Relaxed structures: PtMn

In PtMn, one Pt atom in 16 was replaced by Al, Sn or Ir. All runs used one cell of 32 atoms, in which the atoms and the lattice relaxed.

Al substituting for Pt in PtMn (P4/mmm), 1 in 16, spin-polarized, relaxed in PBEsol (doubtful: the run may have ended in a false, metastable or unconverged electronic or spin state):
{"group": "I4/mmm", "cell": {"a": 7.694, "c": 14.958}, "sites": [["Al", "2a", 0, 0, 0], ["Mn", "16n", 0, 0.25, 0.3759], ["Mn", "16n", 0, 0.2519, 0.1276], ["Pt", "2b", 0, 0, 0.5], ["Pt", "4c", 0, 0.5, 0], ["Pt", "4d", 0, 0.5, 0.25], ["Pt", "4e", 0, 0, 0.2501], ["Pt", "8f", 0.25, 0.25, 0.25], ["Pt", "8h", 0.2426, 0.2426, 0]]}

Al substituting for Pt in PtMn (P4/mmm), 1 in 16, spin-polarized, relaxed in r2SCAN (doubtful: the run may have ended in a false, metastable or unconverged electronic or spin state):
{"group": "I4/mmm", "cell": {"a": 7.947, "c": 14.907}, "sites": [["Al", "2a", 0, 0, 0], ["Mn", "16n", 0, 0.2498, 0.376], ["Mn", "16n", 0, 0.2526, 0.1288], ["Pt", "2b", 0, 0, 0.5], ["Pt", "4c", 0, 0.5, 0], ["Pt", "4d", 0, 0.5, 0.25], ["Pt", "4e", 0, 0, 0.2503], ["Pt", "8f", 0.25, 0.25, 0.25], ["Pt", "8h", 0.2411, 0.2411, 0]]}

Al substituting for Pt in PtMn (P4/mmm), 1 in 16, spin-polarized, relaxed in HSE06 (doubtful: the run may have ended in a false, metastable or unconverged electronic or spin state):
{"group": "I4/mmm", "cell": {"a": 8.056, "c": 15.007}, "sites": [["Al", "2a", 0, 0, 0], ["Mn", "16n", 0, 0.2497, 0.376], ["Mn", "16n", 0, 0.2535, 0.1297], ["Pt", "2b", 0, 0, 0.5], ["Pt", "4c", 0, 0.5, 0], ["Pt", "4d", 0, 0.5, 0.25], ["Pt", "4e", 0, 0, 0.2505], ["Pt", "8f", 0.25, 0.25, 0.25], ["Pt", "8h", 0.2397, 0.2397, 0]]}

Sn substituting for Pt in PtMn (P4/mmm), 1 in 16, spin-polarized, relaxed in PBEsol (doubtful: the run may have ended in a false, metastable or unconverged electronic or spin state):
{"group": "I4/mmm", "cell": {"a": 7.735, "c": 15.022}, "sites": [["Mn", "16n", 0, 0.2494, 0.375], ["Mn", "16n", 0, 0.2571, 0.1291], ["Pt", "2b", 0, 0, 0.5], ["Pt", "4c", 0, 0.5, 0], ["Pt", "4d", 0, 0.5, 0.25], ["Pt", "4e", 0, 0, 0.2493], ["Pt", "8f", 0.25, 0.25, 0.25], ["Pt", "8h", 0.2492, 0.2492, 0], ["Sn", "2a", 0, 0, 0]]}

Sn substituting for Pt in PtMn (P4/mmm), 1 in 16, spin-polarized, relaxed in r2SCAN (doubtful: the run may have ended in a false, metastable or unconverged electronic or spin state):
{"group": "I4/mmm", "cell": {"a": 7.971, "c": 15.017}, "sites": [["Mn", "16n", 0, 0.2493, 0.3749], ["Mn", "16n", 0, 0.2568, 0.1302], ["Pt", "2b", 0, 0, 0.5], ["Pt", "4c", 0, 0.5, 0], ["Pt", "4d", 0, 0.5, 0.25], ["Pt", "4e", 0, 0, 0.2501], ["Pt", "8f", 0.25, 0.25, 0.25], ["Pt", "8h", 0.2481, 0.2481, 0], ["Sn", "2a", 0, 0, 0]]}

Sn substituting for Pt in PtMn (P4/mmm), 1 in 16, spin-polarized, relaxed in HSE06 (doubtful: the run may have ended in a false, metastable or unconverged electronic or spin state):
{"group": "I4/mmm", "cell": {"a": 8.096, "c": 15.046}, "sites": [["Mn", "16n", 0, 0.2493, 0.3749], ["Mn", "16n", 0, 0.2568, 0.1307], ["Pt", "2b", 0, 0, 0.5], ["Pt", "4c", 0, 0.5, 0], ["Pt", "4d", 0, 0.5, 0.25], ["Pt", "4e", 0, 0, 0.2506], ["Pt", "8f", 0.25, 0.25, 0.25], ["Pt", "8h", 0.2477, 0.2477, 0], ["Sn", "2a", 0, 0, 0]]}

Ir substituting for Pt in PtMn (P4/mmm), 1 in 16, spin-polarized, relaxed in PBEsol (doubtful: the run may have ended in a false, metastable or unconverged electronic or spin state):
{"group": "I4/mmm", "cell": {"a": 7.747, "c": 14.737}, "sites": [["Ir", "2a", 0, 0, 0], ["Mn", "16n", 0, 0.2477, 0.124], ["Mn", "16n", 0, 0.2499, 0.375], ["Pt", "2b", 0, 0, 0.5], ["Pt", "4c", 0, 0.5, 0], ["Pt", "4d", 0, 0.5, 0.25], ["Pt", "4e", 0, 0, 0.2503], ["Pt", "8f", 0.25, 0.25, 0.25], ["Pt", "8h", 0.2494, 0.2494, 0]]}

Ir substituting for Pt in PtMn (P4/mmm), 1 in 16, spin-polarized, relaxed in r2SCAN (doubtful: the run may have ended in a false, metastable or unconverged electronic or spin state):
{"group": "I4/mmm", "cell": {"a": 8.043, "c": 14.572}, "sites": [["Ir", "2a", 0, 0, 0], ["Mn", "16n", 0, 0.248, 0.124], ["Mn", "16n", 0, 0.25, 0.3749], ["Pt", "2b", 0, 0, 0.5], ["Pt", "4c", 0, 0.5, 0], ["Pt", "4d", 0, 0.5, 0.25], ["Pt", "4e", 0, 0, 0.2502], ["Pt", "8f", 0.25, 0.25, 0.25], ["Pt", "8h", 0.2499, 0.2499, 0]]}

Ir substituting for Pt in PtMn (P4/mmm), 1 in 16, spin-polarized, relaxed in HSE06 (doubtful: the run may have ended in a false, metastable or unconverged electronic or spin state):
{"group": "I4/mmm", "cell": {"a": 8.184, "c": 14.528}, "sites": [["Ir", "2a", 0, 0, 0], ["Mn", "16n", 0, 0.2481, 0.1236], ["Mn", "16n", 0, 0.2499, 0.375], ["Pt", "2b", 0, 0, 0.5], ["Pt", "4c", 0, 0.5, 0], ["Pt", "4d", 0, 0.5, 0.25], ["Pt", "4e", 0, 0, 0.25], ["Pt", "8f", 0.25, 0.25, 0.25], ["Pt", "8h", 0.2497, 0.2497, 0.5]]}
